Monoclinic LaY2AlO6 from first principles

This crystal was built from LaY2LuO6 (Cm; itself made from La2O3 by substitution) by replacing Lu by Al.

We optimised the atoms and lattice with plane-wave PBE in VASP, keeping the symmetry. We then ran the hybrid HSE06@PBE (GPAW) on the result. For comparison we relaxed it with the machine-learned potential MACE-MPA-0+D3(BJ).

Computing times, on virtual CPUs of a shared server
Method | k-points | One run
PBE (VASP) | 8×5×8 | not given
HSE06@PBE (GPAW) | 4×3×4 | 17 min on 4 CPUs
MACE-MPA-0+D3(BJ) | n/a | under 1 s on 1 CPU
One run is the wall time to compute the 10-atom cell from scratch, at fixed geometry with those k-points, plus any analysis of its bands, orbitals and charges, which differs between methods.

A machine-learned potential finds that this structure, once disturbed, distorts and gains at least 67 meV per atom.

Monoclinic, Cm (No. 8), with a = 13.490 Å, b = 3.442 Å, c = 6.646 Å, β = 113.8°
O 2a (0.9038, 0, 0.250), 2a (0.1898, 0, 0.931), 2a (0.9587, 0, 0.918), 2a (0.2975, 0, 0.613), 2a (0.6235, 0, 0.211), 2a (0.5344, 0, 0.640)
Y 2a (0.3734, 0, 0.003), 2a (0.8894, 0, 0.566)
La 2a (0.1076, 0, 0.432)
Al 2a (0.6220, 0, 0.936)

La has 6 O at 2.33 to 2.64 Å; Y has 6 O at 2.14 to 2.50 Å; Al has 4 O at 1.82 to 1.96 Å.

Property | PBE | HSE06@PBE | MACE-MPA-0+D3(BJ)
Band gap (eV) | 2.86 | 4.60 | n/a
Formation energy (eV/atom) | −3.242 | n/a | −3.452
Volume per atom (Å³) | 14.12 | n/a | 13.69

In PBE the gap is nearly direct; the valence edge is mainly O p.

At 0 K, MACE-MPA-0+D3(BJ) finds it unstable against strain.